Crystal record: HfZrNb6N8 (Fmmm)

This crystal was built from HfTi3N4 (Pmmm; itself made from TiN by substitution) by replacing 50% of the Hf by Zr in an ordered pattern, then replacing Ti by Nb.

Method
Structure relaxed by r2SCAN in the program VASP. Relaxed separately: PBEsol (VASP) and the machine-learned potential SevenNet-0.

Computing times, on virtual CPUs of a shared Intel Xeon server
Method | k-points | One run
r2SCAN (VASP) | 6×6×6 | 3 min on 6 CPUs
PBEsol (VASP) | 6×6×6 | 2.5 min on 4 CPUs
OFR2 (VASP) | 6×6×6 | 3.5 min on 4 CPUs
SevenNet-0 | n/a | under 1 s on 1 CPU
One run is the wall time to compute the 16-atom cell from scratch, at fixed geometry with those k-points, plus any analysis of its bands, orbitals and charges, which differs between methods.

A machine-learned potential finds that this structure, once disturbed, distorts and gains at least 46 meV per atom. The density of states is a broadened average over interpolated bands, and can be 20% or more from the value at the Fermi level itself.

Structure
data_HfZrNb6N8
_symmetry_space_group_name_H-M 'Fmmm'
_symmetry_Int_Tables_number 69
_cell_length_a 6.301
_cell_length_b 8.881
_cell_length_c 12.568
_cell_angle_alpha 90
_cell_angle_beta 90
_cell_angle_gamma 90
loop_
_atom_site_label
_atom_site_fract_x
_atom_site_fract_y
_atom_site_fract_z
N1 0.2415 0 0.1253
N2 0 0.247 0
N3 0 0.25 0.25
Nb1 0.25 0.25 0.1278
Nb2 0 0 0.2555
Zr1 0 0 0.5
Hf1 0 0 0

Properties
Property | Method and value
Formation energy (eV/atom) | r2SCAN gives −1.372, PBEsol gives −1.408, SevenNet-0 gives −1.153
Volume per atom (Å³) | r2SCAN gives 10.99, PBEsol gives 10.75, SevenNet-0 gives 11.43
Density of states within 0.4 eV of E_F (states/eV per atom) | r2SCAN gives 0.42, PBEsol gives 0.42

It has no band gap in r2SCAN, and the states at the Fermi level are mainly Nb d.

Stability
At 0 K, SevenNet-0 finds it unstable, with imaginary vibration at the zone centre (down to 188i cm⁻¹).